Relaxed structures: Ni4Cu3Al7

The amount of Ge in Ni4Cu3Al7 was varied, by putting it in place of one Al atom (site 2 of 7) in cells of 28 and 14 atoms. In each cell the atoms and the lattice relaxed.

Ni4Cu3Al7 (Amm2), relaxed in PBEsol:
{"group": "Amm2", "cell": {"a": 2.906, "b": 4.089, "c": 28.672}, "sites": [["Al", "2b", 0.5, 0, 0.0685], ["Al", "2b", 0.5, 0, 0.2166], ["Al", "2b", 0.5, 0, 0.3581], ["Al", "2b", 0.5, 0, 0.4995], ["Al", "2b", 0.5, 0, 0.6397], ["Al", "2b", 0.5, 0, 0.7867], ["Al", "2b", 0.5, 0, 0.9309], ["Cu", "2a", 0, 0, 0.143], ["Cu", "2a", 0, 0, 0.7132], ["Cu", "2a", 0, 0, 0.8584], ["Ni", "2a", 0, 0, 0.2863], ["Ni", "2a", 0, 0, 0.4284], ["Ni", "2a", 0, 0, 0.5708], ["Ni", "2a", 0, 0, 0.9998]]}

Ni4Cu3Al7 (Amm2), relaxed in r2SCAN+rVV10:
{"group": "Amm2", "cell": {"a": 2.9, "b": 4.084, "c": 28.625}, "sites": [["Al", "2b", 0.5, 0, 0.0685], ["Al", "2b", 0.5, 0, 0.2165], ["Al", "2b", 0.5, 0, 0.3581], ["Al", "2b", 0.5, 0, 0.4995], ["Al", "2b", 0.5, 0, 0.6397], ["Al", "2b", 0.5, 0, 0.7867], ["Al", "2b", 0.5, 0, 0.9309], ["Cu", "2a", 0, 0, 0.1429], ["Cu", "2a", 0, 0, 0.7133], ["Cu", "2a", 0, 0, 0.8584], ["Ni", "2a", 0, 0, 0.2863], ["Ni", "2a", 0, 0, 0.4285], ["Ni", "2a", 0, 0, 0.5708], ["Ni", "2a", 0, 0, 0.9997]]}

Ni4Cu3Al7 (Amm2), relaxed in HISS:
{"group": "Amm2", "cell": {"a": 2.904, "b": 4.093, "c": 28.706}, "sites": [["Al", "2b", 0.5, 0, 0.0678], ["Al", "2b", 0.5, 0, 0.2176], ["Al", "2b", 0.5, 0, 0.3583], ["Al", "2b", 0.5, 0, 0.4993], ["Al", "2b", 0.5, 0, 0.6386], ["Al", "2b", 0.5, 0, 0.7868], ["Al", "2b", 0.5, 0, 0.9315], ["Cu", "2a", 0, 0, 0.1435], ["Cu", "2a", 0, 0, 0.7126], ["Cu", "2a", 0, 0, 0.8586], ["Ni", "2a", 0, 0, 0.2867], ["Ni", "2a", 0, 0, 0.4283], ["Ni", "2a", 0, 0, 0.5707], ["Ni", "2a", 0, 0, 0.9997]]}

Ni4Cu3Al7 (Amm2), relaxed in HSE06:
{"group": "Amm2", "cell": {"a": 2.915, "b": 4.108, "c": 28.813}, "sites": [["Al", "2b", 0.5, 0, 0.0679], ["Al", "2b", 0.5, 0, 0.2175], ["Al", "2b", 0.5, 0, 0.3583], ["Al", "2b", 0.5, 0, 0.4993], ["Al", "2b", 0.5, 0, 0.6387], ["Al", "2b", 0.5, 0, 0.7868], ["Al", "2b", 0.5, 0, 0.9314], ["Cu", "2a", 0, 0, 0.1435], ["Cu", "2a", 0, 0, 0.7126], ["Cu", "2a", 0, 0, 0.8586], ["Ni", "2a", 0, 0, 0.2867], ["Ni", "2a", 0, 0, 0.4283], ["Ni", "2a", 0, 0, 0.5706], ["Ni", "2a", 0, 0, 0.9997]]}

Ge substituting for Al (site 2 of 7) in Ni4Cu3Al7 (Amm2), 7.14% Ge, relaxed in r2SCAN:
28
Lattice="2.9425 4.0828 -0.0026 -2.9425 4.0828 -0.0026 0 -2.0505 14.2636" pbc="T T T"
Al -1.471 2.039 0.01
Al 1.471 2.041 0.005
Ni 0.001 4.081 0.001
Ni 2.942 4.081 0.001
Al -1.471 4.046 1.938
Al 1.471 4.121 1.944
Ni 0.035 2.042 2.069
Ni -0.035 6.125 2.066
Cu 0.014 0.006 4.044
Al -1.471 2.038 4.047
Ge 1.471 2.055 4.044
Cu -0.014 4.089 4.042
Ni 0.04 2.035 6.068
Al -1.471 4.043 6.113
Al 1.471 4.112 6.105
Ni -0.04 6.118 6.066
Al -1.471 2.038 8.08
Al 1.471 2.034 8.091
Cu -0.004 -0.005 8.183
Cu 0.004 4.078 8.18
Cu -0.004 2.03 10.182
Cu 0.004 6.113 10.18
Al -1.471 4.074 10.275
Al 1.471 4.069 10.278
Ni 0.001 -0.01 12.236
Ni -0.001 4.073 12.233
Al -1.471 2.03 12.307
Al 1.471 2.031 12.305

Ge substituting for Al (site 2 of 7) in Ni4Cu3Al7 (Amm2), 7.14% Ge, relaxed in PBEsol:
28
Lattice="2.9456 4.076 -0.0041 -2.9456 4.076 -0.0041 0 -2.0523 14.2447" pbc="T T T"
Al -1.473 2.036 0.01
Al 1.473 2.037 0.004
Ni 0.002 4.074 0
Ni 2.944 4.074 0
Al -1.473 4.037 1.936
Al 1.473 4.116 1.942
Ni 0.04 2.039 2.064
Ni -0.04 6.115 2.06
Cu 0.016 0.005 4.039
Al -1.473 2.033 4.041
Ge 1.473 2.052 4.036
Cu -0.016 4.081 4.035
Ni 0.048 2.029 6.06
Al -1.473 4.03 6.102
Al 1.473 4.107 6.093
Ni -0.048 6.105 6.056
Al -1.473 2.033 8.065
Al 1.473 2.026 8.083
Cu -0.006 -0.008 8.172
Cu 0.006 4.068 8.168
Cu -0.009 2.023 10.166
Cu 0.009 6.099 10.162
Al -1.473 4.066 10.258
Al 1.473 4.056 10.262
Ni 0.001 -0.015 12.219
Ni -0.001 4.061 12.215
Al -1.473 2.022 12.29
Al 1.473 2.023 12.286

Ge substituting for Al (site 2 of 7) in Ni4Cu3Al7 (Amm2), 7.14% Ge, relaxed in r2SCAN+rVV10:
28
Lattice="2.9349 4.0738 -0.0023 -2.9349 4.0738 -0.0023 0 -2.0451 14.2305" pbc="T T T"
Al -1.467 2.036 0.01
Al 1.467 2.037 0.005
Ni 0.001 4.073 0.002
Ni 2.934 4.073 0.002
Al -1.467 4.039 1.936
Al 1.467 4.112 1.941
Ni 0.035 2.039 2.064
Ni -0.035 6.113 2.062
Cu 0.012 0.003 4.035
Al -1.467 2.032 4.038
Ge 1.467 2.047 4.035
Cu -0.012 4.077 4.033
Ni 0.039 2.03 6.054
Al -1.467 4.035 6.099
Al 1.467 4.102 6.092
Ni -0.039 6.103 6.052
Al -1.467 2.037 8.062
Al 1.467 2.034 8.073
Cu -0.003 -0.001 8.163
Cu 0.003 4.073 8.161
Cu -0.003 2.024 10.159
Al -1.467 4.064 10.25
Cu 0.003 6.098 10.157
Al 1.467 4.06 10.252
Ni 0.001 -0.008 12.207
Ni -0.001 4.065 12.205
Al -1.467 2.027 12.277
Al 1.467 2.029 12.276

Ge substituting for Al (site 2 of 7) in Ni4Cu3Al7 (Amm2), 7.14% Ge, relaxed in HSE06:
28
Lattice="2.963 4.0857 -0.0041 -2.963 4.0857 -0.0041 0 -2.0572 14.307" pbc="T T T"
Al -1.481 2.041 0.01
Al 1.481 2.043 0.008
Ni 0.001 4.084 0.004
Ni 2.962 4.084 0.004
Al -1.481 4.052 1.926
Al 1.481 4.117 1.929
Ni 0.028 2.041 2.088
Ni -0.028 6.127 2.083
Cu 0.008 0 4.047
Al -1.481 2.038 4.049
Ge 1.481 2.048 4.049
Cu -0.008 4.086 4.043
Ni 0.03 2.035 6.075
Al -1.481 4.052 6.123
Al 1.481 4.107 6.118
Ni -0.03 6.121 6.071
Al -1.481 2.039 8.086
Al 1.481 2.032 8.095
Cu -0.006 -0.007 8.217
Cu 0.006 4.079 8.213
Cu -0.003 2.03 10.206
Cu 0.003 6.116 10.202
Al -1.481 4.075 10.328
Al 1.481 4.07 10.334
Ni 0.001 -0.013 12.27
Ni -0.001 4.073 12.266
Al -1.481 2.028 12.365
Al 1.481 2.029 12.364

Ge substituting for Al (site 2 of 7) in Ni4Cu3Al7 (Amm2), 14.3% Ge, relaxed in r2SCAN:
14
Lattice="-2.9337 0 0 0 4.1006 0 0 -2.0503 -14.3249" pbc="T T T"
Al -1.467 0 -14.322
Al -1.467 2.05 -12.404
Ni 0 0 -12.231
Ge -1.467 0 -10.272
Cu 0 2.05 -10.259
Ni 0 0 -8.251
Al -1.467 2.05 -8.158
Al -1.467 0 -6.205
Cu 0 2.05 -6.083
Cu 0 0 -4.104
Al -1.467 2.05 -3.984
Al -1.467 0 -1.967
Ni 0 2.05 -2.032
Ni 0 0 -0.003

Ge substituting for Al (site 2 of 7) in Ni4Cu3Al7 (Amm2), 14.3% Ge, relaxed in PBEsol:
14
Lattice="-2.9217 0 0 0 4.1068 0 0 -2.0534 -14.3391" pbc="T T T"
Al -1.461 0 -14.336
Al -1.461 2.053 -12.411
Ni 0 0 -12.257
Ge -1.461 0 -10.283
Cu 0 2.053 -10.27
Ni 0 0 -8.249
Al -1.461 2.053 -8.168
Al -1.461 0 -6.211
Cu 0 2.053 -6.086
Cu 0 0 -4.11
Al -1.461 2.053 -3.988
Al -1.461 0 -1.969
Ni 0 2.053 -2.032
Ni 0 0 -0.003

Ge substituting for Al (site 2 of 7) in Ni4Cu3Al7 (Amm2), 14.3% Ge, relaxed in r2SCAN+rVV10:
14
Lattice="-2.9262 0 0 0 4.0907 0 0 -2.0454 -14.2913" pbc="T T T"
Al -1.463 0 -14.287
Al -1.463 2.045 -12.372
Ni 0 0 -12.2
Ge -1.463 0 -10.247
Cu 0 2.045 -10.235
Ni 0 0 -8.235
Al -1.463 2.045 -8.139
Al -1.463 0 -6.19
Cu 0 2.045 -6.07
Cu 0 0 -4.095
Al -1.463 2.045 -3.976
Al -1.463 0 -1.963
Ni 0 2.045 -2.027
Ni 0 0 -0.002

Ge substituting for Al (site 2 of 7) in Ni4Cu3Al7 (Amm2), 14.3% Ge, relaxed in HISS:
14
Lattice="-2.9154 0 0 0 4.1071 0 0 -2.0536 -14.349" pbc="T T T"
Al -1.458 0 -14.344
Ni 0 2.054 -14.344
Al -1.458 2.054 -12.447
Ni 0 0 -12.214
Ge -1.458 0 -10.298
Cu 0 2.054 -10.283
Ni 0 0 -8.309
Al -1.458 2.054 -8.173
Al -1.458 0 -6.241
Cu 0 2.054 -6.078
Cu 0 0 -4.127
Al -1.458 2.054 -3.954
Ni 0 2.054 -2.031
Al -1.458 0 -1.947

Ge substituting for Al (site 2 of 7) in Ni4Cu3Al7 (Amm2), 14.3% Ge, relaxed in HSE06:
14
Lattice="-2.9261 0 0 0 4.1252 0 0 -2.0626 -14.416" pbc="T T T"
Al -1.463 0 -14.411
Al -1.463 2.063 -12.504
Ni 0 0 -12.287
Ge -1.463 0 -10.349
Cu 0 2.063 -10.328
Ni 0 0 -8.34
Al -1.463 2.063 -8.207
Al -1.463 0 -6.27
Cu 0 2.063 -6.099
Cu 0 0 -4.148
Al -1.463 2.063 -3.973
Al -1.463 0 -1.961
Ni 0 2.063 -2.036
Ni 0 0 0
